Relaxed structures from a DFT study of P on Mg's site in MgO (Fm-3m)

They can include metastable forms and reference structures, such as a clean host or a free molecule. Learned potentials proposed many of the starting structures, and made any amorphous part.

A periodic cell (Mg38O39P, charge +3), relaxed in r2SCAN:
78
Lattice="-6.306 4.204 6.306 -6.306 -6.306 4.204 6.306 4.204 6.306" pbc="T T T"
O 0 -0.001 1.755
O -2.088 -2.09 2.082
Mg -2.128 -0.003 2.123
Mg -4.176 -4.18 4.2
O -4.231 -2.115 4.203
Mg -2.111 -2.103 4.188
Mg -4.194 0.011 4.2
O -2.074 -0.004 4.188
O -4.215 2.116 4.212
Mg -2.103 2.099 4.2
O 0.001 2.064 4.191
Mg 2.105 2.099 4.201
Mg 0.001 0.005 4.311
Mg -6.305 -4.192 6.327
O -4.215 -4.222 6.288
O -6.304 -2.147 6.274
Mg -4.193 -2.115 6.302
O -2.073 -2.101 6.315
Mg -6.305 -0.11 6.307
O -4.23 0.011 6.299
Mg -2.111 -0.002 6.314
O 0.001 -0.03 6.347
Mg -4.178 2.076 6.3
O -2.117 2.124 6.306
Mg 0 2.095 6.317
O 2.117 2.124 6.307
O -6.306 2.442 6.298
Mg 2 4.202 6.302
O 4.546 4.2 6.302
O -8.42 -2.108 8.428
Mg -6.304 -2.118 8.398
O -4.187 -2.108 8.428
Mg -2.126 -2.104 8.38
Mg -8.409 -0.002 8.401
O -6.305 0.008 8.367
Mg -4.2 -0.002 8.402
O -2.088 -0.016 8.42
Mg 0.001 0.023 8.392
Mg -6.305 2.075 8.415
O -4.215 2.114 8.387
Mg -2.103 2.1 8.405
O 0.001 2.091 8.441
Mg 2.105 2.101 8.406
Mg -4.179 4.202 8.427
O -2.117 4.206 8.38
Mg 0 4.217 8.409
O 2.116 4.206 8.38
O -10.852 -2.103 10.503
Mg -8.306 -2.103 10.506
O -6.306 -2.104 10.506
O 0.003 -0.346 10.507
O -8.421 -0.025 10.5
Mg -6.304 0.004 10.49
O -4.187 -0.026 10.501
Mg -2.126 0.022 10.507
O -6.305 2.129 10.46
Mg -4.194 2.1 10.492
O -2.074 2.087 10.508
Mg 0.001 2.21 10.5
O -4.231 4.2 10.492
Mg -2.111 4.214 10.506
O 0.001 4.245 10.533
O -2.089 6.32 10.518
Mg 0.001 6.289 10.479
Mg -6.304 2.094 12.497
Mg -8.409 -0.001 12.606
O -6.304 0.034 12.616
Mg -4.2 -0.001 12.607
O -2.088 -0.019 12.594
O -4.23 2.102 12.618
Mg -2.11 2.088 12.608
Mg -4.193 4.202 12.619
O -2.074 4.213 12.605
Mg -2.128 6.278 12.607
P -0.001 8.406 12.61
Mg -4.174 2.1 14.683
O -4.216 4.188 14.726
O -6.302 2.099 15.055

A periodic cell (Mg38O39P, charge +1), relaxed in r2SCAN:
78
Lattice="-6.306 4.204 6.306 -6.306 -6.306 4.204 6.306 4.204 6.306" pbc="T T T"
O -2.079 -2.099 2.079
Mg -2.058 -0.005 2.058
O 0.03 -0.028 2.298
Mg -4.234 -4.131 4.191
O -4.174 -2.074 4.201
Mg -2.1 -2.092 4.2
Mg -4.171 -0.01 4.186
O -2.098 -0.008 4.233
O -4.188 2.095 4.192
Mg -2.068 2.074 4.181
O 0 2.106 4.223
Mg 2.077 2.095 4.203
Mg 0.001 0.003 4.264
P -6.096 3.996 6.096
O -6.209 2.277 6.21
O -4.373 4.109 6.208
Mg -6.3 -4.249 6.26
O -4.205 -4.23 6.282
O -6.304 -2.1 6.307
Mg -4.21 -2.116 6.3
O -2.077 -2.122 6.342
Mg -6.299 -0.072 6.308
O -4.211 -0.008 6.305
Mg -2.084 -0.03 6.322
Mg -4.099 2.003 6.291
O -2.09 2.108 6.304
Mg 0.005 2.098 6.306
O 2.069 2.078 6.307
O 4.01 4.175 6.273
O 0.005 -0.045 6.356
O -8.393 -2.104 8.408
Mg -6.3 -2.114 8.387
O -4.238 -2.108 8.379
Mg -2.183 -2.114 8.44
Mg -8.396 0.017 8.397
O -6.305 0.039 8.377
Mg -4.205 -0.005 8.417
O -2.083 -0.022 8.405
Mg 0.009 0.074 8.442
O -4.203 2.105 8.377
Mg -2.099 2.103 8.417
O -0.003 2.138 8.385
Mg 2.108 2.123 8.401
O -2.135 4.205 8.376
Mg 0 4.197 8.391
O 2.088 4.206 8.414
Mg -6.297 2.139 8.478
Mg -4.238 4.196 8.483
Mg 0.012 6.209 10.411
Mg -8.336 -2.105 10.499
O -6.312 -2.087 10.498
Mg -4.26 -2.098 10.507
O -8.438 -0.024 10.498
Mg -6.305 0.003 10.495
O -4.218 0.014 10.497
Mg -2.06 -0.042 10.499
O 0.031 0.191 10.474
O -6.309 2.077 10.535
Mg -4.188 2.092 10.508
O -2.112 2.121 10.5
Mg 0 2.149 10.501
O -4.185 4.198 10.548
Mg -2.113 4.205 10.514
O 0 4.209 10.519
O -2.083 6.305 10.509
Mg -8.427 -0.009 12.603
O -6.309 0 12.604
Mg -4.177 -0.026 12.58
O -2.084 -0.012 12.593
Mg -6.299 2.08 12.551
O -4.202 2.091 12.61
Mg -2.074 2.086 12.579
Mg -4.196 4.203 12.619
O -2.068 4.235 12.612
Mg -2.179 6.34 12.603
Mg -4.095 2.086 14.615
O -4.198 4.181 14.715
O -6.209 2.005 14.887

A periodic cell (Mg38O39P, charge +2, atomic moments summing to 0.8 μB), relaxed in r2SCAN:
78
Lattice="-6.306 4.204 6.306 -6.306 -6.306 4.204 6.306 4.204 6.306" pbc="T T T"
O -2.084 -2.104 2.079
Mg -2.081 -0.005 2.081
O 0.028 -0.027 2.137
Mg -4.207 -4.138 4.196
O -4.193 -2.091 4.201
Mg -2.106 -2.099 4.188
Mg -4.182 -0.008 4.191
O -2.093 -0.006 4.212
Mg 0.002 0.004 4.226
O -4.216 2.117 4.217
Mg -2.08 2.083 4.188
O 0.004 2.086 4.207
Mg 2.093 2.093 4.199
P -6.155 4.056 6.153
Mg -6.3 -4.235 6.283
O -4.199 -4.228 6.284
O -6.303 -2.136 6.297
Mg -4.198 -2.121 6.301
O -2.069 -2.115 6.327
Mg -6.304 -0.126 6.308
O -4.225 0.003 6.3
Mg -2.087 -0.021 6.31
O 0.004 -0.043 6.337
Mg -4.122 2.025 6.301
O -2.101 2.123 6.301
Mg 0.015 2.093 6.302
O 2.089 2.09 6.304
O -6.275 2.397 6.273
O -4.496 4.175 6.272
O 4.168 4.177 6.276
O -8.407 -2.108 8.425
Mg -6.292 -2.127 8.394
O -4.217 -2.11 8.392
Mg -2.173 -2.108 8.413
Mg -8.398 0.007 8.399
O -6.302 0.021 8.368
Mg -4.201 -0.005 8.409
O -2.085 -0.017 8.399
Mg 0.004 0.069 8.412
O -4.206 2.108 8.373
Mg -2.098 2.103 8.411
O 0.004 2.121 8.402
Mg 2.111 2.113 8.401
O -2.119 4.204 8.373
Mg 0.016 4.196 8.399
O 2.106 4.207 8.407
Mg -6.302 2.11 8.462
Mg -4.208 4.2 8.475
Mg 0.002 6.231 10.432
Mg -8.285 -2.102 10.506
O -6.281 -2.094 10.501
Mg -4.223 -2.101 10.507
O -8.425 -0.031 10.498
Mg -6.29 -0.002 10.49
O -4.199 0.001 10.496
Mg -2.082 -0.022 10.5
O 0.028 0.033 10.477
O -6.304 2.09 10.496
Mg -4.182 2.089 10.5
O -2.096 2.102 10.502
Mg 0.002 2.119 10.499
O -4.197 4.193 10.527
Mg -2.106 4.2 10.513
O 0.003 4.214 10.532
O -2.075 6.307 10.511
Mg -6.304 2.091 12.497
Mg -8.416 -0.007 12.601
O -6.302 0.018 12.613
Mg -4.183 -0.018 12.59
O -2.09 -0.014 12.599
O -4.22 2.093 12.62
Mg -2.087 2.076 12.589
Mg -4.198 4.2 12.611
O -2.065 4.219 12.61
Mg -2.172 6.311 12.605
Mg -4.121 2.098 14.638
O -4.205 4.176 14.716
O -6.276 2.071 15.004

A periodic cell (Mg79O80P, charge +3), relaxed in r2SCAN:
160
Lattice="-4.204 8.408 8.408 -8.408 8.408 -4.204 -4.204 -8.408 8.408" pbc="T T T"
O -8.407 8.408 -2.448
O -4.204 4.204 -2.102
Mg -8.408 6.279 -2.076
O -6.326 6.325 -2.125
P -0.001 0 0.001
O -4.184 2.069 0
Mg -2.128 2.129 0
Mg -8.412 4.201 0.006
O -6.313 4.205 -0.005
Mg -4.21 4.207 -0.004
Mg -10.509 6.302 0.005
O -8.408 6.338 -0.02
Mg -6.305 6.301 0
O -10.468 8.408 -0.023
Mg -10.509 10.514 0.006
Mg -8.407 8.408 0.128
Mg -6.306 0 2.102
O -4.175 0 2.065
Mg -2.124 0 2.126
O -10.533 2.082 2.122
Mg -8.408 2.107 2.1
O -6.306 2.097 2.102
Mg -4.205 2.107 2.103
O -2.079 2.083 2.081
Mg -10.507 4.209 2.101
O -8.413 4.203 2.109
Mg -6.306 4.204 2.102
O -4.199 4.203 2.094
O -10.504 6.306 2.106
Mg -8.406 6.297 2.122
O -6.306 6.311 2.102
Mg -10.512 8.408 2.123
O -8.4 8.408 2.137
Mg -6.306 8.408 2.102
O -10.504 10.51 2.106
Mg -8.406 10.518 2.122
Mg -10.507 12.607 2.101
O -2.102 -4.204 4.204
Mg -6.286 -2.11 4.202
O -4.188 -2.102 4.198
O -10.856 0 4.203
Mg -8.281 0 4.203
O -6.271 0 4.195
Mg -4.191 0 4.205
Mg -10.484 2.129 4.203
O -8.428 2.07 4.203
Mg -6.286 2.111 4.202
O -4.188 2.102 4.199
O -10.543 4.183 4.206
Mg -8.402 4.208 4.208
O -6.299 4.206 4.208
Mg -4.2 4.201 4.198
O -2.102 4.204 4.204
Mg -10.502 6.321 4.211
O -8.403 6.307 4.22
Mg -6.308 6.302 4.204
O -4.205 6.339 4.224
O -10.502 8.408 4.219
Mg -8.409 8.408 4.217
O -6.27 8.408 4.233
Mg -10.502 10.495 4.211
O -8.403 10.509 4.22
O -10.543 12.633 4.206
Mg -6.307 -4.199 6.303
O -4.201 -4.225 6.339
Mg -8.402 -2.106 6.304
O -6.301 -2.102 6.299
Mg -4.197 -2.086 6.297
Mg -10.485 0 6.327
O -8.43 0 6.263
Mg -6.285 0 6.308
O -4.189 0 6.298
Mg -12.612 2.129 6.331
O -10.53 2.083 6.282
Mg -8.402 2.106 6.304
O -6.301 2.102 6.299
Mg -4.197 2.087 6.298
O -12.615 4.183 6.273
Mg -10.509 4.209 6.309
O -8.408 4.204 6.306
Mg -6.307 4.199 6.303
O -4.201 4.225 6.339
Mg -12.619 6.321 6.314
O -10.515 6.306 6.312
Mg -8.414 6.302 6.307
O -6.286 6.325 6.33
Mg -4.205 6.279 6.28
O -12.627 8.408 6.314
Mg -10.531 8.408 6.304
O -8.386 8.408 6.348
Mg -6.331 8.408 6.284
Mg -12.619 10.495 6.314
O -10.515 10.51 6.312
Mg -8.414 10.514 6.308
O -12.615 12.633 6.273
Mg -10.509 12.607 6.309
O -4.204 -6.653 8.406
O -6.274 -4.225 8.405
Mg -4.204 -4.077 8.407
O -8.413 -2.101 8.392
Mg -6.314 -2.087 8.401
O -4.204 -2.075 8.408
O -10.546 0 8.379
Mg -8.407 0 8.395
O -6.314 0 8.393
Mg -4.204 0 8.408
O -12.611 2.069 8.387
Mg -10.508 2.106 8.408
O -8.413 2.101 8.392
Mg -6.314 2.087 8.401
O -4.204 2.075 8.408
Mg -4.204 4.077 8.408
Mg -12.616 4.207 8.413
O -10.518 4.202 8.403
Mg -8.414 4.2 8.404
O -6.273 4.225 8.405
O -12.628 6.306 8.413
Mg -10.53 6.297 8.41
O -8.388 6.338 8.408
Mg -6.332 6.279 8.409
O -4.204 6.652 8.409
Mg -12.625 8.408 8.407
O -10.545 8.408 8.416
Mg -8.536 8.408 8.409
O -5.961 8.408 8.408
O -12.628 10.51 8.413
Mg -10.53 10.518 8.41
Mg -6.309 -4.199 10.51
Mg -8.41 -2.111 10.49
O -6.313 -2.102 10.505
O -8.416 0 10.475
Mg -6.304 0 10.488
O -10.51 2.097 10.51
Mg -8.41 2.111 10.49
O -6.312 2.102 10.505
O -12.617 4.205 10.517
Mg -10.51 4.204 10.51
O -8.403 4.205 10.502
Mg -6.31 4.199 10.511
O -14.737 6.325 10.531
Mg -12.611 6.301 10.508
O -10.51 6.311 10.51
Mg -8.409 6.301 10.511
O -6.284 6.325 10.49
Mg -14.692 8.408 10.485
O -12.641 8.408 10.546
Mg -8.409 0 12.485
Mg -6.307 -2.106 12.606
O -6.348 0 12.634
Mg -10.511 2.107 12.611
O -8.409 2.069 12.631
Mg -6.307 2.106 12.606
Mg -12.606 4.201 12.616
O -10.503 4.203 12.617
Mg -8.404 4.207 12.606
Mg -14.688 6.279 12.612
O -12.632 6.338 12.611
O -10.49 2.082 14.737
Mg -8.409 2.129 14.687
O -8.409 -0.001 15.061

A periodic cell (Mg79O80P, charge +1), relaxed in r2SCAN:
160
Lattice="-4.204 8.408 8.408 -8.408 8.408 -4.204 -4.204 -8.408 8.408" pbc="T T T"
O -6.319 6.316 -2.123
Mg -8.41 6.344 -2.013
O -8.385 8.386 -1.908
O -4.229 2.12 -0.001
Mg -2.071 2.071 -0.001
Mg -8.413 4.211 0.013
O -6.317 4.214 0.005
Mg -4.204 4.201 0.004
O -8.408 6.291 0.042
Mg -6.307 6.307 0.027
Mg -10.503 10.501 -0.008
Mg -8.419 8.419 0.071
Mg -6.302 0.007 2.107
O -4.223 0.003 2.114
Mg -2.07 0.002 2.067
O -10.52 2.086 2.111
Mg -8.411 2.119 2.11
O -6.32 2.108 2.11
Mg -4.201 2.095 2.094
O -2.093 2.092 2.089
Mg -10.513 4.237 2.104
O -8.414 4.204 2.114
Mg -6.31 4.208 2.109
O -4.209 4.205 2.106
O -10.513 6.322 2.108
Mg -8.411 6.31 2.121
O -6.302 6.311 2.123
Mg -10.521 8.414 2.111
O -8.404 8.416 2.133
Mg -6.307 8.414 2.114
O -10.513 10.514 2.11
Mg -8.405 10.515 2.114
Mg -10.497 12.591 2.088
O -10.692 -0.083 4.119
O -12.53 14.895 4.12
O -2.101 -4.195 4.204
Mg -6.296 -2.102 4.209
O -4.205 -2.094 4.2
Mg -2.108 -2.082 4.214
Mg -8.34 0.004 4.209
O -6.306 0.007 4.211
Mg -4.198 0.006 4.199
O -2.115 0.005 4.223
O -8.445 2.076 4.206
Mg -6.303 2.109 4.205
O -4.205 2.107 4.205
Mg -10.548 2.194 4.204
O -12.59 2.298 4.178
O -10.495 4.246 4.206
Mg -8.412 4.215 4.208
O -6.307 4.206 4.215
Mg -4.201 4.182 4.183
O -2.107 4.202 4.204
Mg -10.516 6.324 4.207
O -8.404 6.315 4.216
Mg -6.318 6.31 4.208
O -4.201 6.32 4.208
O -10.522 8.417 4.207
Mg -8.419 8.413 4.213
O -6.273 8.409 4.247
Mg -10.511 10.501 4.208
O -8.407 10.514 4.217
O -10.529 12.613 4.204
Mg -4.197 6.219 6.222
Mg -6.313 -4.19 6.32
O -4.207 -4.159 6.287
Mg -8.412 -2.096 6.32
O -6.321 -2.088 6.305
Mg -4.21 -2.081 6.304
O -8.448 0.003 6.279
Mg -6.304 0.005 6.312
O -4.214 0.009 6.308
Mg -12.615 2.07 6.271
O -10.52 2.084 6.286
Mg -8.428 2.106 6.305
O -6.32 2.106 6.307
Mg -4.207 2.091 6.3
O -12.618 4.223 6.32
Mg -10.529 4.213 6.312
O -8.415 4.206 6.305
Mg -6.324 4.202 6.31
O -4.205 4.203 6.322
Mg -12.618 6.312 6.311
O -10.525 6.313 6.308
Mg -8.438 6.309 6.307
O -6.287 6.313 6.316
O -12.626 8.417 6.309
Mg -10.527 8.413 6.302
O -8.45 8.414 6.292
Mg -6.395 8.409 6.342
Mg -12.62 10.512 6.313
O -10.529 10.523 6.307
Mg -8.421 10.518 6.321
O -12.617 12.65 6.278
Mg -10.518 12.614 6.322
O -8.418 12.621 6.299
Mg -10.548 0.001 6.393
O -6.325 -4.183 8.406
Mg -4.216 -4.131 8.416
O -8.421 -2.095 8.408
Mg -6.32 -2.093 8.41
O -4.217 -2.076 8.413
O -10.493 0.003 8.448
Mg -8.414 0.004 8.415
O -6.322 0.008 8.405
Mg -4.213 0.005 8.406
O -12.613 2.115 8.431
Mg -10.524 2.108 8.419
O -8.413 2.108 8.405
Mg -6.321 2.101 8.407
O -4.217 2.099 8.412
Mg -4.21 4.133 8.409
Mg -12.612 4.193 8.402
O -10.517 4.2 8.413
Mg -8.424 4.204 8.408
O -6.283 4.239 8.405
Mg -14.702 6.29 8.389
O -12.619 6.313 8.415
Mg -10.524 6.302 8.408
O -8.45 6.287 8.409
Mg -6.397 6.342 8.407
Mg -12.603 8.412 8.393
O -10.539 8.417 8.414
Mg -8.48 8.42 8.417
O -6.502 8.386 8.382
O -12.625 10.516 8.413
Mg -10.52 10.525 8.414
Mg -14.632 8.402 10.425
Mg -6.302 -4.213 10.5
Mg -8.407 -2.108 10.503
O -6.312 -2.096 10.514
O -8.405 0.008 10.51
Mg -6.307 0.004 10.499
O -10.502 2.105 10.53
Mg -8.41 2.115 10.508
O -6.31 2.114 10.512
O -12.613 4.206 10.523
Mg -10.51 4.205 10.516
O -8.407 4.208 10.514
Mg -6.31 4.223 10.509
O -14.708 6.297 10.503
Mg -12.597 6.291 10.499
O -10.521 6.309 10.516
Mg -8.419 6.32 10.516
O -6.288 6.315 10.489
O -12.617 8.409 10.528
P -16.621 8.213 12.415
Mg -8.407 0.004 12.544
O -6.322 0.003 12.614
Mg -10.504 2.103 12.629
O -8.402 2.079 12.649
Mg -6.311 2.123 12.613
Mg -12.593 4.188 12.618
O -10.509 4.205 12.622
Mg -8.408 4.222 12.612
Mg -14.631 6.22 12.604
O -12.616 6.323 12.611
O -10.492 2.087 14.722
Mg -8.407 2.196 14.748
O -8.326 -0.083 14.895

A periodic cell (Mg79O80P, charge +2, atomic moments summing to 0.8 μB), relaxed in r2SCAN:
160
Lattice="-4.204 8.408 8.408 -8.408 8.408 -4.204 -4.204 -8.408 8.408" pbc="T T T"
O -6.324 6.319 -2.126
O -8.387 8.388 -2.058
Mg -8.414 6.316 -2.019
O -4.21 2.102 0.002
Mg -2.096 2.095 0.005
Mg -8.414 4.204 0.016
O -6.317 4.209 0.001
Mg -4.207 4.201 0.004
Mg -10.515 6.314 0.013
O -8.406 6.305 0.023
Mg -6.305 6.301 0.023
O -10.505 8.408 0.005
Mg -10.506 10.504 0.002
Mg -8.417 8.415 0.05
Mg -6.296 0.002 2.103
O -4.201 0 2.1
Mg -2.091 0.002 2.096
O -10.526 2.079 2.118
Mg -8.408 2.114 2.107
O -6.314 2.101 2.111
Mg -4.203 2.099 2.101
O -2.094 2.091 2.095
Mg -10.508 4.226 2.105
O -8.413 4.201 2.117
Mg -6.309 4.204 2.108
O -4.208 4.205 2.108
O -10.51 6.31 2.11
Mg -8.411 6.306 2.119
O -6.305 6.309 2.118
Mg -10.514 8.406 2.113
O -8.403 8.41 2.126
Mg -6.313 8.41 2.107
O -10.515 10.51 2.113
Mg -8.41 10.512 2.113
Mg -10.507 12.593 2.098
O -2.104 -4.202 4.208
Mg -6.292 -2.106 4.208
O -4.199 -2.1 4.202
O -10.813 -0.023 4.177
Mg -8.293 0.005 4.212
O -6.286 0.003 4.206
Mg -4.192 0 4.204
O -12.593 2.143 4.185
O -8.442 2.071 4.206
Mg -6.296 2.108 4.207
O -4.2 2.105 4.208
Mg -10.523 2.184 4.211
O -10.512 4.224 4.209
Mg -8.41 4.214 4.212
O -6.307 4.204 4.217
Mg -4.207 4.185 4.191
O -2.114 4.207 4.213
Mg -10.516 6.316 4.212
O -8.406 6.312 4.219
Mg -6.319 6.305 4.208
O -4.207 6.332 4.223
O -10.517 8.407 4.213
Mg -8.422 8.408 4.213
O -6.275 8.407 4.247
Mg -10.508 10.489 4.212
O -8.411 10.509 4.217
O -10.546 12.622 4.206
O -12.586 15.025 4.178
Mg -4.212 6.231 6.239
Mg -6.313 -4.194 6.314
O -4.204 -4.183 6.307
Mg -8.408 -2.102 6.316
O -6.315 -2.096 6.303
Mg -4.205 -2.091 6.307
O -8.445 -0.001 6.274
Mg -6.296 -0.002 6.311
O -4.204 -0.001 6.307
Mg -12.618 2.095 6.301
O -10.522 2.085 6.293
Mg -8.42 2.104 6.308
O -6.313 2.101 6.308
Mg -4.205 2.081 6.3
O -12.618 4.205 6.31
Mg -10.523 4.212 6.317
O -8.413 4.205 6.312
Mg -6.321 4.197 6.312
O -4.207 4.213 6.341
Mg -12.621 6.308 6.31
O -10.523 6.307 6.315
Mg -8.434 6.303 6.309
O -6.283 6.318 6.326
O -12.629 8.408 6.315
Mg -10.526 8.407 6.309
O -8.432 8.408 6.313
Mg -6.389 8.411 6.322
Mg -12.62 10.498 6.318
O -10.525 10.514 6.31
Mg -8.422 10.516 6.317
O -12.615 12.644 6.277
Mg -10.516 12.607 6.319
O -8.417 12.617 6.302
Mg -10.523 0.004 6.385
O -6.311 -4.202 8.407
Mg -4.215 -4.157 8.418
O -8.419 -2.099 8.403
Mg -6.314 -2.099 8.408
O -4.213 -2.092 8.412
O -10.513 0 8.427
Mg -8.413 0.001 8.411
O -6.322 0 8.4
Mg -4.21 -0.008 8.411
O -12.612 2.1 8.417
Mg -10.518 2.109 8.422
O -8.413 2.106 8.404
Mg -6.322 2.089 8.408
O -4.214 2.073 8.412
Mg -4.214 4.075 8.417
Mg -12.619 4.199 8.41
O -10.521 4.201 8.414
Mg -8.425 4.202 8.413
O -6.278 4.235 8.409
O -12.627 6.312 8.42
Mg -10.523 6.302 8.414
O -8.429 6.303 8.412
Mg -6.388 6.316 8.415
Mg -12.606 8.409 8.399
O -10.529 8.411 8.419
Mg -8.455 8.415 8.418
O -6.348 8.388 8.391
O -12.626 10.51 8.414
Mg -10.518 10.515 8.415
Mg -14.646 8.414 10.441
Mg -6.307 -4.208 10.507
Mg -8.412 -2.11 10.5
O -6.318 -2.099 10.513
O -8.412 0.003 10.495
Mg -6.308 -0.001 10.495
O -10.509 2.101 10.527
Mg -8.413 2.111 10.504
O -6.313 2.105 10.512
O -12.623 4.209 10.526
Mg -10.514 4.204 10.516
O -8.407 4.204 10.516
Mg -6.309 4.211 10.514
O -14.74 6.325 10.535
Mg -12.602 6.297 10.505
O -10.517 6.309 10.519
Mg -8.417 6.31 10.52
O -6.289 6.313 10.495
O -12.629 8.407 10.544
Mg -8.415 0.005 12.501
P -16.679 8.272 12.474
Mg -6.304 -2.112 12.6
O -6.341 -0.001 12.627
Mg -10.513 2.105 12.626
O -8.408 2.073 12.649
Mg -6.312 2.115 12.611
Mg -12.6 4.187 12.619
O -10.511 4.205 12.62
Mg -8.41 4.217 12.614
Mg -14.646 6.232 12.619
O -12.629 6.333 12.611
O -10.498 2.086 14.727
Mg -8.414 2.185 14.727
O -8.383 -0.024 15.016

A periodic cell (Mg38O39P, charge +2, net moment 1 μB), relaxed in HSE06:
78
Lattice="-6.306 4.204 6.306 -6.306 -6.306 4.204 6.306 4.204 6.306" pbc="T T T"
O -2.085 -2.102 2.081
Mg -2.081 -0.003 2.08
O 0.026 -0.025 2.128
Mg -4.209 -4.14 4.196
O -4.19 -2.093 4.2
Mg -2.104 -2.099 4.191
Mg -4.181 -0.009 4.19
O -2.093 -0.007 4.211
Mg 0.002 0.004 4.224
O -4.215 2.118 4.218
Mg -2.079 2.082 4.188
O 0.004 2.087 4.205
Mg 2.092 2.094 4.199
P -6.164 4.063 6.159
Mg -6.301 -4.233 6.281
O -4.199 -4.229 6.285
O -6.303 -2.134 6.297
Mg -4.199 -2.121 6.3
O -2.07 -2.116 6.329
Mg -6.303 -0.122 6.307
O -4.224 0.001 6.299
Mg -2.085 -0.022 6.31
O 0.005 -0.043 6.339
Mg -4.12 2.02 6.301
O -2.102 2.124 6.301
Mg 0.015 2.092 6.299
O 2.092 2.089 6.304
O -6.272 2.415 6.271
O -4.515 4.171 6.269
O 4.174 4.178 6.277
O -8.407 -2.109 8.426
Mg -6.291 -2.125 8.394
O -4.214 -2.11 8.391
Mg -2.171 -2.109 8.413
Mg -8.397 0.007 8.398
O -6.301 0.025 8.366
Mg -4.202 -0.004 8.409
O -2.085 -0.018 8.4
Mg 0.005 0.067 8.413
O -4.206 2.11 8.373
Mg -2.097 2.102 8.41
O 0.004 2.118 8.4
Mg 2.11 2.114 8.4
O -2.122 4.203 8.372
Mg 0.015 4.194 8.397
O 2.106 4.206 8.406
Mg -6.302 2.112 8.463
Mg -4.209 4.2 8.475
Mg 0.002 6.227 10.43
Mg -8.288 -2.101 10.506
O -6.285 -2.095 10.501
Mg -4.225 -2.101 10.506
O -8.428 -0.032 10.498
Mg -6.292 -0.005 10.49
O -4.2 0.002 10.496
Mg -2.082 -0.022 10.499
O 0.026 0.022 10.478
O -6.303 2.089 10.497
Mg -4.181 2.089 10.5
O -2.096 2.102 10.503
Mg 0.002 2.115 10.498
O -4.194 4.194 10.526
Mg -2.103 4.199 10.511
O 0.005 4.213 10.531
O -2.076 6.307 10.514
Mg -6.303 2.092 12.5
Mg -8.415 -0.009 12.602
O -6.302 0.02 12.614
Mg -4.184 -0.019 12.591
O -2.091 -0.012 12.598
O -4.219 2.092 12.618
Mg -2.087 2.079 12.589
Mg -4.199 4.199 12.611
O -2.065 4.221 12.609
Mg -2.17 6.311 12.607
Mg -4.118 2.099 14.633
O -4.204 4.176 14.717
O -6.273 2.068 15.021

A periodic cell (Mg38O39P, charge +2, net moment 1 μB), relaxed in DD-RSH-CAM:
78
Lattice="-6.306 4.204 6.306 -6.306 -6.306 4.204 6.306 4.204 6.306" pbc="T T T"
O -2.087 -2.103 2.08
Mg -2.071 -0.005 2.068
O 0.028 -0.027 2.171
Mg -4.219 -4.128 4.194
O -4.19 -2.088 4.202
Mg -2.109 -2.095 4.186
Mg -4.177 -0.008 4.191
O -2.094 -0.006 4.22
Mg -0.001 0.009 4.228
O -4.217 2.121 4.22
Mg -2.077 2.079 4.187
O 0.004 2.088 4.214
Mg 2.089 2.092 4.199
P -6.126 4.029 6.124
Mg -6.299 -4.247 6.268
O -4.198 -4.229 6.286
O -6.304 -2.137 6.299
Mg -4.198 -2.127 6.302
O -2.067 -2.117 6.331
Mg -6.305 -0.149 6.31
O -4.228 -0.001 6.301
Mg -2.08 -0.029 6.317
O 0.005 -0.048 6.344
Mg -4.105 2.008 6.302
O -2.097 2.127 6.302
Mg 0.019 2.09 6.303
O 2.087 2.086 6.305
O -6.268 2.429 6.267
O -4.527 4.169 6.265
O 4.131 4.176 6.275
O -8.403 -2.11 8.427
Mg -6.287 -2.133 8.391
O -4.22 -2.111 8.388
Mg -2.184 -2.11 8.425
Mg -8.396 0.011 8.396
O -6.301 0.026 8.363
Mg -4.203 -0.001 8.409
O -2.087 -0.016 8.398
Mg 0.004 0.078 8.426
O -4.205 2.109 8.37
Mg -2.1 2.106 8.411
O 0.004 2.125 8.399
Mg 2.112 2.118 8.4
O -2.122 4.204 8.369
Mg 0.017 4.193 8.399
O 2.099 4.207 8.41
Mg -6.303 2.125 8.47
Mg -4.221 4.2 8.487
Mg 0 6.217 10.417
Mg -8.26 -2.099 10.507
O -6.28 -2.092 10.5
Mg -4.228 -2.097 10.508
O -8.429 -0.034 10.497
Mg -6.29 -0.001 10.485
O -4.206 0.005 10.495
Mg -2.073 -0.035 10.496
O 0.028 0.064 10.474
O -6.305 2.087 10.495
Mg -4.175 2.087 10.497
O -2.098 2.108 10.502
Mg -0.001 2.119 10.498
O -4.194 4.193 10.532
Mg -2.106 4.203 10.518
O 0.004 4.214 10.536
O -2.075 6.306 10.512
Mg -6.306 2.091 12.473
Mg -8.42 -0.01 12.6
O -6.302 0.021 12.612
Mg -4.181 -0.021 12.588
O -2.092 -0.013 12.6
O -4.221 2.092 12.617
Mg -2.084 2.071 12.583
Mg -4.201 4.199 12.615
O -2.061 4.222 12.61
Mg -2.182 6.324 12.606
Mg -4.103 2.101 14.622
O -4.203 4.175 14.716
O -6.269 2.065 15.034
